Relaxed structures: Au8Zn2In

In Au8Zn2In, every In atom was replaced by Ga, Cd or Sn. Each began in the structure of Au8Zn2In, and the atoms and the lattice relaxed within its symmetry.

Au8Zn2In (C2/m), relaxed in PBEsol (doubtful: the k-mesh, or the interpolation on it, may be too coarse):
{"group": "C2/m", "cell": {"a": 14.478, "b": 4.052, "c": 6.63, "beta": 108.27}, "sites": [["Au", "4i", 0.0433, 0.5, 0.7238], ["Au", "4i", 0.1028, 0, 0.4624], ["Au", "4i", 0.1521, 0.5, 0.2173], ["Au", "4i", 0.1794, 0, 0.9236], ["In", "2a", 0, 0, 0], ["Zn", "4i", 0.2192, 0.5, 0.6527]]}

Au8Zn2In (C2/m), relaxed in HSE06 (doubtful: the k-mesh, or the interpolation on it, may be too coarse):
{"group": "C2/m", "cell": {"a": 14.63, "b": 4.092, "c": 6.698, "beta": 108.2}, "sites": [["Au", "4i", 0.0432, 0.5, 0.7237], ["Au", "4i", 0.1026, 0, 0.4609], ["Au", "4i", 0.1506, 0.5, 0.2133], ["Au", "4i", 0.1795, 0, 0.9209], ["In", "2a", 0, 0, 0], ["Zn", "4i", 0.2194, 0.5, 0.6526]]}

Au8Zn2Ga (C2/m), relaxed in HSE06 (doubtful: the k-mesh, or the interpolation on it, may be too coarse):
{"group": "C2/m", "cell": {"a": 14.366, "b": 4.176, "c": 6.505, "beta": 108.24}, "sites": [["Au", "4i", 0.0408, 0.5, 0.7319], ["Au", "4i", 0.1001, 0, 0.4512], ["Au", "4i", 0.1521, 0.5, 0.2106], ["Au", "4i", 0.175, 0, 0.9232], ["Ga", "2a", 0, 0, 0], ["Zn", "4i", 0.2166, 0.5, 0.6501]]}

Au8Zn2Cd (C2/m), relaxed in PBEsol (doubtful: the k-mesh, or the interpolation on it, may be too coarse):
{"group": "C2/m", "cell": {"a": 14.476, "b": 4.053, "c": 6.599, "beta": 108.9}, "sites": [["Au", "4i", 0.0442, 0.5, 0.7254], ["Au", "4i", 0.1018, 0, 0.4613], ["Au", "4i", 0.1498, 0.5, 0.2137], ["Au", "4i", 0.1798, 0, 0.9227], ["Cd", "2a", 0, 0, 0], ["Zn", "4i", 0.22, 0.5, 0.6516]]}

Au8Zn2Cd (C2/m), relaxed in HSE06 (doubtful: the k-mesh, or the interpolation on it, may be too coarse):
{"group": "C2/m", "cell": {"a": 14.678, "b": 4.085, "c": 6.678, "beta": 108.79}, "sites": [["Au", "4i", 0.0441, 0.5, 0.7249], ["Au", "4i", 0.1017, 0, 0.4601], ["Au", "4i", 0.1492, 0.5, 0.2119], ["Au", "4i", 0.1799, 0, 0.9207], ["Cd", "2a", 0, 0, 0], ["Zn", "4i", 0.2198, 0.5, 0.6528]]}

Au8Zn2Sn (C2/m), relaxed in HSE06 (doubtful: the k-mesh, or the interpolation on it, may be too coarse):
{"group": "C2/m", "cell": {"a": 14.73, "b": 4.079, "c": 6.681, "beta": 106.09}, "sites": [["Au", "4i", 0.0401, 0.5, 0.7203], ["Au", "4i", 0.1048, 0, 0.4678], ["Au", "4i", 0.1556, 0.5, 0.2231], ["Au", "4i", 0.178, 0, 0.9226], ["Sn", "2a", 0, 0, 0], ["Zn", "4i", 0.2184, 0.5, 0.6572]]}
